Relaxed structures: Au2ZnSnSe4

In Au2ZnSnSe4, every Se atom was replaced by S or Te. Each began in the structure of Au2ZnSnSe4, and the atoms and the lattice relaxed within its symmetry.

Au2ZnSnTe4 (I-42m), relaxed in PBEsol (VASP):
{"group": "I-42m", "cell": {"a": 6.28, "c": 12.534}, "sites": [["Au", "4d", 0, 0.5, 0.25], ["Sn", "2b", 0, 0, 0.5], ["Te", "8i", 0.2373, 0.2373, 0.8709], ["Zn", "2a", 0, 0, 0]]}

Au2ZnSnS4 (I-42m), held on the lattice of Au2ZnSnSe4, relaxed in PBEsol (VASP):
{"group": "I-42m", "cell": {"a": 5.844, "c": 11.975}, "sites": [["Au", "4d", 0, 0.5, 0.25], ["S", "8i", 0.2457, 0.2457, 0.8785], ["Sn", "2b", 0, 0, 0.5], ["Zn", "2a", 0, 0, 0]]}
